Relaxed structures: SnGe3

In SnGe3, a fraction x of the Ge atoms was replaced by Si. Every composition used one cell of 8 atoms with 6 of these sites, and the atoms and the lattice relaxed.

SnGe3 (Cm), relaxed in r2SCAN (our DFT code):
{"group": "Cm", "cell": {"a": 7.241, "b": 4.181, "c": 7.248, "beta": 109.45}, "sites": [["Ge", "2a", 0.0051, 0.5, 0.5149], ["Ge", "2a", 0.1246, 0.5, 0.8742], ["Ge", "2a", 0.4954, 0.5, 0.9863], ["Sn", "2a", 0.1249, 0, 0.3747]]}

SnGe3 (Cm), relaxed in PBEsol (our DFT code):
{"group": "Cm", "cell": {"a": 7.226, "b": 4.176, "c": 7.244, "beta": 109.48}, "sites": [["Ge", "2a", 0.0045, 0, 0.0141], ["Ge", "2a", 0.3752, 0, 0.1251], ["Ge", "2a", 0.4948, 0, 0.4847], ["Sn", "2a", 0.3755, 0.5, 0.6261]]}

SnGe3 (Cm), relaxed in HISS+SOC (our DFT code):
{"group": "Cm", "cell": {"a": 7.185, "b": 4.149, "c": 7.202, "beta": 109.41}, "sites": [["Ge", "2a", 0.004, 0, 0.0128], ["Ge", "2a", 0.3751, 0, 0.1262], ["Ge", "2a", 0.4955, 0, 0.4858], ["Sn", "2a", 0.3753, 0.5, 0.6251]]}

SnGe3 (Cm), relaxed in HSE06 (our DFT code):
{"group": "Cm", "cell": {"a": 7.241, "b": 4.182, "c": 7.255, "beta": 109.4}, "sites": [["Ge", "2a", 0.0045, 0, 0.0129], ["Ge", "2a", 0.3755, 0, 0.1261], ["Ge", "2a", 0.4951, 0, 0.4857], ["Sn", "2a", 0.3749, 0.5, 0.6252]]}

SnGe3 (Cm), relaxed in LDA (CP2K):
{"group": "Cm", "cell": {"a": 7.119, "b": 4.112, "c": 7.125, "beta": 109.48}, "sites": [["Ge", "2a", 0.0041, 0, 0.0133], ["Ge", "2a", 0.375, 0, 0.1256], ["Ge", "2a", 0.4955, 0, 0.4859], ["Sn", "2a", 0.3754, 0.5, 0.6253]]}

SnSiGe2 (Pm), relaxed in r2SCAN (our DFT code):
{"group": "Pm", "cell": {"a": 7.157, "b": 4.132, "c": 7.17, "beta": 109.43}, "sites": [["Ge", "1a", 0.6233, 0, 0.8704], ["Ge", "1a", 0.999, 0, 0.9838], ["Ge", "1b", 0.0061, 0.5, 0.5194], ["Ge", "1b", 0.4907, 0.5, 0.9848], ["Si", "1a", 0.5053, 0, 0.5155], ["Si", "1b", 0.1247, 0.5, 0.8732], ["Sn", "1a", 0.1283, 0, 0.376], ["Sn", "1b", 0.6226, 0.5, 0.3769]]}

SnSiGe2 (Pm), relaxed in PBEsol (our DFT code):
{"group": "Pm", "cell": {"a": 7.147, "b": 4.125, "c": 7.154, "beta": 109.45}, "sites": [["Ge", "1a", 0.6237, 0, 0.8713], ["Ge", "1a", 0.999, 0, 0.9832], ["Ge", "1b", 0.0061, 0.5, 0.5197], ["Ge", "1b", 0.4903, 0.5, 0.984], ["Si", "1a", 0.5055, 0, 0.5159], ["Si", "1b", 0.1249, 0.5, 0.8741], ["Sn", "1a", 0.1284, 0, 0.3756], ["Sn", "1b", 0.6221, 0.5, 0.3762]]}

SnSiGe2 (Pm), relaxed in HSE06 (our DFT code):
{"group": "Pm", "cell": {"a": 7.157, "b": 4.132, "c": 7.17, "beta": 109.43}, "sites": [["Ge", "1a", 0.6233, 0, 0.8704], ["Ge", "1a", 0.999, 0, 0.984], ["Ge", "1b", 0.0061, 0.5, 0.5191], ["Ge", "1b", 0.4908, 0.5, 0.9851], ["Si", "1a", 0.5051, 0, 0.515], ["Si", "1b", 0.1248, 0.5, 0.8734], ["Sn", "1a", 0.1284, 0, 0.3761], ["Sn", "1b", 0.6225, 0.5, 0.3771]]}

Sn2Si3Ge3 (Pm), relaxed in r2SCAN (our DFT code):
{"group": "Pm", "cell": {"a": 7.114, "b": 4.108, "c": 7.144, "beta": 109.37}, "sites": [["Ge", "1a", 0.6247, 0, 0.8743], ["Ge", "1b", 0.0046, 0.5, 0.5149], ["Ge", "1b", 0.126, 0.5, 0.8775], ["Si", "1a", 0.5057, 0, 0.5162], ["Si", "1a", 0.9956, 0, 0.9862], ["Si", "1b", 0.4953, 0.5, 0.9863], ["Sn", "1a", 0.1273, 0, 0.3717], ["Sn", "1b", 0.6209, 0.5, 0.373]]}

Sn2Si3Ge3 (Pm), relaxed in PBEsol (our DFT code):
{"group": "Pm", "cell": {"a": 7.101, "b": 4.1, "c": 7.129, "beta": 109.37}, "sites": [["Ge", "1a", 0.625, 0, 0.8751], ["Ge", "1b", 0.0046, 0.5, 0.5151], ["Ge", "1b", 0.1263, 0.5, 0.8783], ["Si", "1a", 0.5058, 0, 0.5166], ["Si", "1a", 0.9955, 0, 0.9858], ["Si", "1b", 0.4952, 0.5, 0.9859], ["Sn", "1a", 0.1273, 0, 0.3709], ["Sn", "1b", 0.6204, 0.5, 0.3722]]}

Sn2Si3Ge3 (Pm), relaxed in HISS+SOC (our DFT code):
{"group": "Pm", "cell": {"a": 7.069, "b": 4.082, "c": 7.098, "beta": 109.38}, "sites": [["Ge", "1a", 0.6246, 0, 0.8742], ["Ge", "1b", 0.0046, 0.5, 0.5145], ["Ge", "1b", 0.1259, 0.5, 0.8775], ["Si", "1a", 0.5054, 0, 0.5154], ["Si", "1a", 0.9956, 0, 0.9866], ["Si", "1b", 0.4955, 0.5, 0.9867], ["Sn", "1a", 0.1272, 0, 0.3719], ["Sn", "1b", 0.6212, 0.5, 0.3731]]}

Sn2Si3Ge3 (Pm), relaxed in HSE06 (our DFT code):
{"group": "Pm", "cell": {"a": 7.112, "b": 4.107, "c": 7.143, "beta": 109.37}, "sites": [["Ge", "1a", 0.6246, 0, 0.8743], ["Ge", "1b", 0.0046, 0.5, 0.5146], ["Ge", "1b", 0.1261, 0.5, 0.8777], ["Si", "1a", 0.5054, 0, 0.5156], ["Si", "1a", 0.9957, 0, 0.9866], ["Si", "1b", 0.4954, 0.5, 0.9867], ["Sn", "1a", 0.1273, 0, 0.3716], ["Sn", "1b", 0.6209, 0.5, 0.373]]}

Sn2Si3Ge3 (Pm), relaxed in LDA (CP2K):
{"group": "Pm", "cell": {"a": 7.01, "b": 4.048, "c": 7.031, "beta": 109.4}, "sites": [["Ge", "1a", 0.6248, 0, 0.8747], ["Ge", "1b", 0.0044, 0.5, 0.514], ["Ge", "1b", 0.1259, 0.5, 0.8773], ["Si", "1a", 0.5052, 0, 0.5151], ["Si", "1a", 0.9958, 0, 0.9867], ["Si", "1b", 0.4955, 0.5, 0.9869], ["Sn", "1a", 0.127, 0, 0.3721], ["Sn", "1b", 0.6213, 0.5, 0.3732]]}

Sn2Si5Ge (Pm), relaxed in r2SCAN (our DFT code):
{"group": "Pm", "cell": {"a": 7.044, "b": 4.068, "c": 7.071, "beta": 109.38}, "sites": [["Ge", "1a", 0.6245, 0, 0.874], ["Si", "1a", 0.5051, 0, 0.5156], ["Si", "1a", 0.9983, 0, 0.9835], ["Si", "1b", 0.0069, 0.5, 0.5205], ["Si", "1b", 0.1249, 0.5, 0.8739], ["Si", "1b", 0.4911, 0.5, 0.9844], ["Sn", "1a", 0.1244, 0, 0.3742], ["Sn", "1b", 0.6249, 0.5, 0.3739]]}

Sn2Si5Ge (Pm), relaxed in PBEsol (our DFT code):
{"group": "Pm", "cell": {"a": 7.025, "b": 4.057, "c": 7.052, "beta": 109.37}, "sites": [["Ge", "1a", 0.6247, 0, 0.8744], ["Si", "1a", 0.5051, 0, 0.5156], ["Si", "1a", 0.9984, 0, 0.9832], ["Si", "1b", 0.007, 0.5, 0.521], ["Si", "1b", 0.1251, 0.5, 0.8746], ["Si", "1b", 0.4908, 0.5, 0.984], ["Sn", "1a", 0.1241, 0, 0.3738], ["Sn", "1b", 0.6247, 0.5, 0.3732]]}

Sn2Si5Ge (Pm), relaxed in HSE06 (our DFT code):
{"group": "Pm", "cell": {"a": 7.038, "b": 4.064, "c": 7.065, "beta": 109.39}, "sites": [["Ge", "1a", 0.6246, 0, 0.8741], ["Si", "1a", 0.505, 0, 0.5152], ["Si", "1a", 0.9985, 0, 0.9836], ["Si", "1b", 0.0068, 0.5, 0.5203], ["Si", "1b", 0.1249, 0.5, 0.874], ["Si", "1b", 0.491, 0.5, 0.9846], ["Sn", "1a", 0.1244, 0, 0.3742], ["Sn", "1b", 0.6249, 0.5, 0.3739]]}

SnSi3 (Cm), relaxed in r2SCAN (our DFT code):
{"group": "Cm", "cell": {"a": 7.007, "b": 4.046, "c": 7.038, "beta": 109.37}, "sites": [["Si", "2a", 0.0061, 0, 0.0183], ["Si", "2a", 0.3753, 0, 0.1261], ["Si", "2a", 0.4932, 0, 0.4794], ["Sn", "2a", 0.3754, 0.5, 0.6262]]}

SnSi3 (Cm), relaxed in TM (VASP):
{"group": "Cm", "cell": {"a": 6.953, "b": 4.014, "c": 7.003, "beta": 109.3}, "sites": [["Si", "2a", 0.0074, 0.5, 0.5221], ["Si", "2a", 0.1249, 0.5, 0.8748], ["Si", "2a", 0.4935, 0.5, 0.9807], ["Sn", "2a", 0.1241, 0, 0.3724]]}

SnSi3 (Cm), relaxed in HISS+SOC (our DFT code):
{"group": "Cm", "cell": {"a": 6.969, "b": 4.024, "c": 6.996, "beta": 109.38}, "sites": [["Si", "2a", 0.0059, 0, 0.0177], ["Si", "2a", 0.3753, 0, 0.126], ["Si", "2a", 0.4934, 0, 0.4802], ["Sn", "2a", 0.3754, 0.5, 0.6261]]}

SnSi3 (Cm), relaxed in HSE06 (our DFT code):
{"group": "Cm", "cell": {"a": 6.998, "b": 4.041, "c": 7.029, "beta": 109.37}, "sites": [["Si", "2a", 0.006, 0, 0.0182], ["Si", "2a", 0.3753, 0, 0.1259], ["Si", "2a", 0.4932, 0, 0.4796], ["Sn", "2a", 0.3754, 0.5, 0.6262]]}
